Tetragonal LaPdPb2Si from first principles

LaPdPb2Si was modelled from LaPdGe2Si (I4mm) by replacing Ge by Pb.

Method
The geometry is from r2SCAN (our DFT code, 500 eV cutoff) under symmetry constraints. Values from the hybrid HSE06 (our DFT code), PBEsol (our DFT code) and r2SCAN+rVV10+SOC (our DFT code) follow a separate relaxation.

Computing times, on virtual CPUs of a shared AMD EPYC server
Method | k-points | One run
r2SCAN (our DFT code) | 10×10×10 | 78 s on 1 CPU
r2SCAN (GPAW) | 10×10×10 | not given
PBEsol (our DFT code) | 10×10×10 | 49 s on 1 CPU
r2SCAN+rVV10+SOC (our DFT code) | 10×10×10 | 94 s on 2 CPUs
TM (VASP) | 10×10×10 | not given
HSE06 (our DFT code) | 8×8×8 | 66 s on 6 CPUs
PBEsol+DMFT (w2dynamics) | 8×8×8 | not given
One run is the wall time to compute the 5-atom cell from scratch, at fixed geometry with those k-points, plus any analysis of its bands, orbitals and charges, which differs between methods. DMFT's k-points and times are for primitive cells, which can have fewer atoms, and one run covers its bands and all the iterations of its loop.

HSE06 tends to make a metal's bands too wide and its moments too large, so a GGA is often nearer to measurement. The density of states is a broadened average over interpolated bands, and can be 20% or more from the value at the Fermi level itself.

Properties
Formation energy (eV/atom): r2SCAN gives −0.490, HSE06 gives −0.530, PBEsol gives −0.451, r2SCAN+rVV10+SOC gives −0.485
Volume per atom (Å³): r2SCAN gives 24.72, HSE06 gives 24.50, PBEsol gives 24.01, r2SCAN+rVV10+SOC gives 24.22
Bulk modulus (GPa): HSE06 gives 74, PBEsol gives 77
Density of states at E_F (states/eV per atom): r2SCAN gives 0.26, HSE06 gives 0.25, PBEsol gives 0.29, r2SCAN+rVV10+SOC gives 0.28
Shear modulus (GPa): PBEsol gives 26
Debye temperature from elasticity (K): PBEsol gives 192
Highest phonon at Γ (cm⁻¹): r2SCAN gives 355, HSE06 gives 356, PBEsol gives 367

It has no band gap in r2SCAN. It has none in HSE06 either. Dynamical mean-field theory (PBEsol+DMFT in w2dynamics; U = 5.1 eV and J = 0.7 eV on Pd d; no 4f states) describes the paramagnet at 600 K. Such results depend on U and J. The paramagnet is a Fermi liquid. It has a mass enhancement of 1.0 and no large unscreened d moment.

Stability
At 0 K, r2SCAN finds no imaginary vibration at the zone centre.

Structure
Tetragonal, I4mm (No. 107), with a = 4.793 Å, c = 10.759 Å
Si 2a (0, 0, 0.4186)
Pb 4b (0, 1/2, 0.2611)
Pd 2a (0, 0, 0.6317)
La 2a (0, 0, 0.9973)